Relaxed structures: TiC

In TiC, every C atom was replaced by N or Si. Each began in the structure of TiC, and the atoms and the lattice relaxed within its symmetry.

TiSi (Fm-3m), relaxed in PW91 (SIESTA):
{"group": "Fm-3m", "cell": {"a": 5.106}, "sites": [["Si", "4b", 0, 0, 0.5], ["Ti", "4a", 0, 0, 0]]}

TiN (Fm-3m), held on the lattice of TiC, relaxed in PW91 (SIESTA):
{"group": "Fm-3m", "cell": {"a": 4.342}, "sites": [["N", "4b", 0, 0, 0.5], ["Ti", "4a", 0, 0, 0]]}
